Crystal record: RuIr3Si2 (Pmc21)

The starting structure is a calculated one from the Alexandria database (agm005605562).

r2SCAN: meta-GGA DFT (our DFT code), gave the structure
PBEsol: plane-wave DFT (our DFT code), relaxed for itself
PET-MAD-S 1.6: machine-learned potential, relaxed for itself
HISS: hybrid DFT (our DFT code), at the r2SCAN geometry

Computing times, on virtual CPUs of a shared AMD EPYC server
Method | k-points | One run
r2SCAN (our DFT code) | 8×4×6 | 2.2 min on 1 CPU
r2SCAN (VASP) | 8×4×6 | not given
PBEsol (our DFT code) | 8×4×6 | 89 s on 1 CPU
mBEEF (VASP) | 8×4×6 | not given
r2SCAN+SOC (our DFT code) | 8×4×6 | 2.3 min on 2 CPUs
HISS (our DFT code) | 8×4×6 | 2 min on 6 CPUs
HSE06 (our DFT code) | 8×4×6 | 7.1 min on 6 CPUs
PET-MAD-S 1.6 | n/a | under 1 s on 1 CPU
PBEsol+DMFT (w2dynamics) | 10×6×4 | not given
One run is the wall time to compute the 12-atom cell from scratch, at fixed geometry with those k-points, plus any analysis of its bands, orbitals and charges, which differs between methods. DMFT's k-points and times are for primitive cells, which can have fewer atoms, and one run covers its bands and all the iterations of its loop.

HISS tends to make a metal's bands too wide and its moments too large, so a GGA is often nearer to measurement. HISS is a doubly range-separated hybrid on PBE, with exact exchange only at middle range. The density of states is a broadened average over interpolated bands, and can be 20% or more from the value at the Fermi level itself.

The crystal is orthorhombic (Pmc21). Its primitive cell in POSCAR format:
RuIr3Si2
1.0
-3.9814 0 0
0 7.5598 0
0 0 -5.3124
Si Ru Ir
4 2 6
Direct
0 0.3466 0.8147
0 0.6534 0.3147
0.5 0.1415 0.2352
0.5 0.8585 0.7352
0 0.0464 0.999
0 0.9536 0.499
0 0.3249 0.3573
0 0.6751 0.8573
0.5 0.1794 0.6833
0.5 0.8206 0.1833
0.5 0.4522 0.0437
0.5 0.5478 0.5437

Property | r2SCAN | PBEsol | PET-MAD-S 1.6 | HISS
Formation energy (eV/atom) | −0.497 | −0.512 | −0.497 | n/a
Bulk modulus (GPa) | n/a | 303 | 253 | n/a
Density of states within 0.4 eV of E_F (states/eV per atom) | 0.48 | 0.52 | n/a | 0.28
Shear modulus (GPa) | n/a | 125 | 101 | n/a

At 0 K, PBEsol finds no imaginary vibration at the zone centre.